Relaxed structures: SrSnO2

In SrSnO2, every Sr atom was replaced by Ca or Ba. Each began in the structure of SrSnO2, and the atoms and the lattice relaxed within its symmetry.

SrSnO2 (Pmmn), relaxed in PBEsol (Quantum ESPRESSO):
{"group": "Pmmn", "origin": 2, "cell": {"a": 3.684, "b": 6.08, "c": 7.269}, "sites": [["O", "4e", 0.25, 0.0123, 0.1798], ["Sn", "2a", 0.25, 0.25, 0.366], ["Sr", "2a", 0.25, 0.25, 0.8881]]}

SrSnO2 (Pmmn), relaxed in BEEF-vdW (VASP):
{"group": "Pmmn", "origin": 2, "cell": {"a": 3.801, "b": 6.207, "c": 7.643}, "sites": [["O", "4e", 0.25, 0.013, 0.1751], ["Sn", "2a", 0.25, 0.25, 0.3535], ["Sr", "2a", 0.25, 0.25, 0.8902]]}

SrSnO2 (Pmmn), relaxed in WC (SIESTA):
{"group": "Pmmn", "origin": 2, "cell": {"a": 3.7, "b": 6.111, "c": 7.222}, "sites": [["O", "4e", 0.25, 0.0106, 0.1808], ["Sn", "2a", 0.25, 0.25, 0.3722], ["Sr", "2a", 0.25, 0.25, 0.8886]]}

CaSnO2 (Pmmn), relaxed in HSE06 (VASP):
{"group": "Pmmn", "origin": 2, "cell": {"a": 3.492, "b": 5.834, "c": 7.577}, "sites": [["Ca", "2a", 0.25, 0.25, 0.9043], ["O", "4e", 0.25, 0.0068, 0.1668], ["Sn", "2a", 0.25, 0.25, 0.3464]]}

CaSnO2 (Pmmn), relaxed in PBEsol (Quantum ESPRESSO):
{"group": "Pmmn", "origin": 2, "cell": {"a": 3.439, "b": 5.809, "c": 7.226}, "sites": [["Ca", "2a", 0.25, 0.25, 0.9013], ["O", "4e", 0.25, 0.0051, 0.1716], ["Sn", "2a", 0.25, 0.25, 0.3624]]}

CaSnO2 (Pmmn), relaxed in r2SCAN (VASP):
{"group": "Pmmn", "origin": 2, "cell": {"a": 3.472, "b": 5.857, "c": 7.396}, "sites": [["Ca", "2a", 0.25, 0.25, 0.9017], ["O", "4e", 0.25, 0.0068, 0.1697], ["Sn", "2a", 0.25, 0.25, 0.3552]]}

CaSnO2 (Pmmn), relaxed in BEEF-vdW (VASP):
{"group": "Pmmn", "origin": 2, "cell": {"a": 3.539, "b": 5.92, "c": 7.726}, "sites": [["Ca", "2a", 0.25, 0.25, 0.9055], ["O", "4e", 0.25, 0.0054, 0.165], ["Sn", "2a", 0.25, 0.25, 0.3449]]}

CaSnO2 (Pmmn), relaxed in WC (SIESTA):
{"group": "Pmmn", "origin": 2, "cell": {"a": 3.455, "b": 5.842, "c": 7.169}, "sites": [["Ca", "2a", 0.25, 0.25, 0.9013], ["O", "4e", 0.25, 0.0037, 0.1721], ["Sn", "2a", 0.25, 0.25, 0.3684]]}

BaSnO2 (Pmmn), relaxed in PBEsol (Quantum ESPRESSO) (doubtful: two programs disagree under PBEsol):
{"group": "Pmmn", "origin": 2, "cell": {"a": 3.946, "b": 6.38, "c": 7.515}, "sites": [["Ba", "2a", 0.25, 0.25, 0.8784], ["O", "4e", 0.25, 0.0196, 0.1854], ["Sn", "2a", 0.25, 0.25, 0.3622]]}

BaSnO2 (Pmmn), relaxed in BEEF-vdW (VASP):
{"group": "Pmmn", "origin": 2, "cell": {"a": 4.055, "b": 6.492, "c": 7.874}, "sites": [["Ba", "2a", 0.25, 0.25, 0.8806], ["O", "4e", 0.25, 0.02, 0.1791], ["Sn", "2a", 0.25, 0.25, 0.3495]]}

BaSnO2 (Pmmn), relaxed in WC (SIESTA):
{"group": "Pmmn", "origin": 2, "cell": {"a": 3.946, "b": 6.386, "c": 7.461}, "sites": [["Ba", "2a", 0.25, 0.25, 0.8793], ["O", "4e", 0.25, 0.0171, 0.1855], ["Sn", "2a", 0.25, 0.25, 0.3675]]}

BaSnO2 (Pmmn), held on the lattice of SrSnO2, relaxed in HSE06 (VASP):
{"group": "Pmmn", "origin": 2, "cell": {"a": 3.749, "b": 6.112, "c": 7.539}, "sites": [["Ba", "2a", 0.25, 0.25, 0.885], ["O", "4e", 0.25, 0.0189, 0.1978], ["Sn", "2a", 0.25, 0.25, 0.377]]}

BaSnO2 (Pmmn), held on the lattice of SrSnO2, relaxed in PBEsol (Quantum ESPRESSO):
{"group": "Pmmn", "origin": 2, "cell": {"a": 3.683, "b": 6.08, "c": 7.27}, "sites": [["Ba", "2a", 0.25, 0.25, 0.888], ["O", "4e", 0.25, 0.0171, 0.2063], ["Sn", "2a", 0.25, 0.25, 0.3948]]}

BaSnO2 (Pmmn), held on the lattice of SrSnO2, relaxed in r2SCAN (VASP):
{"group": "Pmmn", "origin": 2, "cell": {"a": 3.731, "b": 6.132, "c": 7.399}, "sites": [["Ba", "2a", 0.25, 0.25, 0.8858], ["O", "4e", 0.25, 0.0186, 0.2016], ["Sn", "2a", 0.25, 0.25, 0.3855]]}

BaSnO2 (Pmmn), held on the lattice of SrSnO2, relaxed in BEEF-vdW (VASP):
{"group": "Pmmn", "origin": 2, "cell": {"a": 3.801, "b": 6.207, "c": 7.648}, "sites": [["Ba", "2a", 0.25, 0.25, 0.8853], ["O", "4e", 0.25, 0.0179, 0.1959], ["Sn", "2a", 0.25, 0.25, 0.3761]]}

BaSnO2 (Pmmn), held on the lattice of SrSnO2, relaxed in WC (SIESTA):
{"group": "Pmmn", "origin": 2, "cell": {"a": 3.7, "b": 6.111, "c": 7.221}, "sites": [["Ba", "2a", 0.25, 0.25, 0.8896], ["O", "4e", 0.25, 0.0145, 0.2055], ["Sn", "2a", 0.25, 0.25, 0.3987]]}
